Relaxed structures: Ti2Mo5

In Ti2Mo5, every Mo atom was replaced by Nb or W. Each began in the structure of Ti2Mo5, and the atoms and the lattice relaxed within its symmetry.

Ti2Nb5 (C2/m), relaxed in r2SCAN:
{"group": "C2/m", "cell": {"a": 10.14, "b": 3.308, "c": 7.541, "beta": 100.99}, "sites": [["Nb", "2a", 0, 0, 0], ["Nb", "4i", 0.1501, 0, 0.4267], ["Nb", "4i", 0.2101, 0.5, 0.137], ["Ti", "4i", 0.0713, 0.5, 0.7082]]}

Ti2Nb5 (C2/m), relaxed in PBEsol:
{"group": "C2/m", "cell": {"a": 10.064, "b": 3.272, "c": 7.439, "beta": 100.68}, "sites": [["Nb", "2a", 0, 0, 0], ["Nb", "4i", 0.1491, 0, 0.4272], ["Nb", "4i", 0.2103, 0.5, 0.1381], ["Ti", "4i", 0.071, 0.5, 0.7092]]}

Ti2Nb5 (C2/m), relaxed in HSE06:
{"group": "C2/m", "cell": {"a": 10.089, "b": 3.301, "c": 7.549, "beta": 101.69}, "sites": [["Nb", "2a", 0, 0, 0], ["Nb", "4i", 0.1515, 0, 0.4264], ["Nb", "4i", 0.2092, 0.5, 0.1355], ["Ti", "4i", 0.0713, 0.5, 0.7063]]}

Ti2W5 (C2/m), relaxed in r2SCAN:
{"group": "C2/m", "cell": {"a": 10.059, "b": 3.15, "c": 7.095, "beta": 98.46}, "sites": [["Ti", "4i", 0.0691, 0.5, 0.7104], ["W", "2a", 0, 0, 0], ["W", "4i", 0.1491, 0, 0.4269], ["W", "4i", 0.2098, 0.5, 0.1391]]}

Ti2W5 (C2/m), relaxed in PBEsol:
{"group": "C2/m", "cell": {"a": 9.99, "b": 3.133, "c": 7.041, "beta": 98.31}, "sites": [["Ti", "4i", 0.0694, 0.5, 0.7114], ["W", "2a", 0, 0, 0], ["W", "4i", 0.1481, 0, 0.4277], ["W", "4i", 0.2105, 0.5, 0.1399]]}

Ti2W5 (C2/m), relaxed in HSE06:
{"group": "C2/m", "cell": {"a": 10.052, "b": 3.137, "c": 7.104, "beta": 98.61}, "sites": [["Ti", "4i", 0.0687, 0.5, 0.7087], ["W", "2a", 0, 0, 0], ["W", "4i", 0.1497, 0, 0.4263], ["W", "4i", 0.2093, 0.5, 0.1385]]}

Ti2Nb5 (C2/m), held on the lattice of Ti2Mo5, relaxed in r2SCAN:
{"group": "C2/m", "cell": {"a": 10.04, "b": 3.145, "c": 7.006, "beta": 97.88}, "sites": [["Nb", "2a", 0, 0, 0], ["Nb", "4i", 0.1448, 0, 0.4237], ["Nb", "4i", 0.2118, 0.5, 0.1403], ["Ti", "4i", 0.0711, 0.5, 0.7074]]}

Ti2Nb5 (C2/m), held on the lattice of Ti2Mo5, relaxed in PBEsol:
{"group": "C2/m", "cell": {"a": 9.949, "b": 3.122, "c": 6.958, "beta": 97.9}, "sites": [["Nb", "2a", 0, 0, 0], ["Nb", "4i", 0.1441, 0, 0.4256], ["Nb", "4i", 0.2119, 0.5, 0.1413], ["Ti", "4i", 0.0711, 0.5, 0.7091]]}

Ti2Nb5 (C2/m), held on the lattice of Ti2Mo5, relaxed in HSE06:
{"group": "C2/m", "cell": {"a": 10.043, "b": 3.126, "c": 6.956, "beta": 97.75}, "sites": [["Nb", "2a", 0, 0, 0], ["Nb", "4i", 0.1459, 0, 0.4206], ["Nb", "4i", 0.2114, 0.5, 0.1392], ["Ti", "4i", 0.0703, 0.5, 0.7042]]}
